Orthorhombic Mn2Pt6Ni from first principles

The starting structure is a calculated one from the Alexandria database (agm005671579).

Method
The geometry is from PBEsol (420 eV cutoff) under symmetry constraints. Single-point runs followed with the hybrid HSE06. Values from the machine-learned potential PET-OMat-S and r2SCAN follow a separate relaxation.

Computing times, on virtual CPUs of a shared AMD EPYC server
Method | k-points | One run
PBEsol | 8×8×8 | 2.3 min on 1 CPU
r2SCAN | 8×8×8 | 74 s on 2 CPUs
HSE06 | 8×8×8 | 86 s on 16 CPUs
PET-OMat-S | n/a | under 1 s on 1 CPU
PBEsol+DMFT (w2dynamics) | 10×10×10 | not given
One run is the wall time to compute the 9-atom cell from scratch, at fixed geometry with those k-points, plus any analysis of its bands, orbitals and charges, which differs between methods. DMFT's k-points and times are for primitive cells, which can have fewer atoms, and one run covers its bands and all the iterations of its loop.

The formation energy's elemental references include antiferromagnetic fcc Mn. HSE06 tends to make a metal's bands too wide and its moments too large, so a GGA is often nearer to measurement. The density of states is a broadened average over interpolated bands, and can be 20% or more from the value at the Fermi level itself. Bulk Mn2Pt6Ni was computed with parallel spins. At its relaxed geometry under PBEsol, the lower of two antiparallel starts ends about 50 meV per magnetic atom lower, so the moment, gap and stability given are not the ground state's.

Structure
{"space_group": "Fmmm (No. 69)", "abc_angstrom": [3.862, 11.271, 11.579], "angles": [90, 90, 90], "sites": [["Mn", "8i", 0, 0, 0.3409], ["Ni", "4a", 0, 0, 0], ["Pt", "8h", 0, 0.3394, 0], ["Pt", "16m", 0, 0.1568, 0.1674]]}

Stability
At 0 K, PBEsol finds no imaginary vibration at the zone centre.

Properties
Property | PBEsol | HSE06 | PET-OMat-S | r2SCAN
Formation energy (eV/atom) | −0.239 | n/a | −0.282 | −0.415
Spin moment per atom (μB) | 0.92 | 1.20 | n/a | 1.11
Volume per atom (Å³) | 14.00 | n/a | 14.59 | 14.53
Bulk modulus (GPa) | 240 | n/a | 160 | n/a
Density of states at E_F (states/eV per atom) | 0.93 | 0.35 | n/a | 0.71
Shear modulus (GPa) | 91 | n/a | 69 | n/a

It has no band gap in PBEsol, and the states at the Fermi level are mainly Pt d and Mn d. It has none in HSE06 either. Dynamical mean-field theory (PBEsol+DMFT in w2dynamics; U = 6 eV and J = 0.76 eV on Mn d; U = 8.5 eV and J = 0.93 eV on Ni d) describes the paramagnet at 600 K. Such results depend on U and J. The paramagnet is a metal whose carriers scatter off the localised d electrons of Mn, so no mass enhancement is given. It has unscreened d moments of up to 3.7 μB.